HfZr2Fe (Cmc21)

HfZr2Fe was derived from Zr3Fe (Cmcm) by replacing 33.3% of the Zr by Hf in an ordered pattern.

Structure relaxed by r2SCAN in the program VASP. Relaxed separately: PBEsol (GPAW) and the machine-learned potential SevenNet-0.

Computing times, on virtual CPUs of a shared Intel Xeon server
Method | k-points | One run
r2SCAN (VASP) | 12×12×4 | not given
PBEsol (GPAW) | 12×12×4 | 2.9 min on 8 CPUs
SevenNet-0 | n/a | under 1 s on 1 CPU
One run is the wall time to compute the 8-atom cell from scratch, at fixed geometry with those k-points, plus any analysis of its bands, orbitals and charges, which differs between methods.

The properties listed below are for a state with no moment on Fe. The density of states is a broadened average over interpolated bands, and can be 20% or more from the value at the Fermi level itself.

Orthorhombic, Cmc21 (No. 36), with a = 3.251 Å, b = 10.911 Å, c = 8.856 Å
Fe 4a (0, 0.2355, 0.250)
Zr 4a (0, 0.0769, 0.750), 4a (0, 0.6386, 0.062)
Hf 4a (0, 0.6390, 0.437)

Formation energy (eV/atom): r2SCAN gives −0.001, PBEsol gives −0.159, SevenNet-0 gives −0.142
Volume per atom (Å³): r2SCAN gives 19.64, PBEsol gives 18.99, SevenNet-0 gives 19.97
Bulk modulus (GPa): SevenNet-0 gives 95
Density of states within 0.4 eV of E_F (states/eV per atom): r2SCAN gives 1.14, PBEsol gives 1.21

It has no band gap in r2SCAN, and the states at the Fermi level are mainly Zr d and Fe d.

At 0 K, SevenNet-0 finds no imaginary vibration in a supercell of 64 atoms.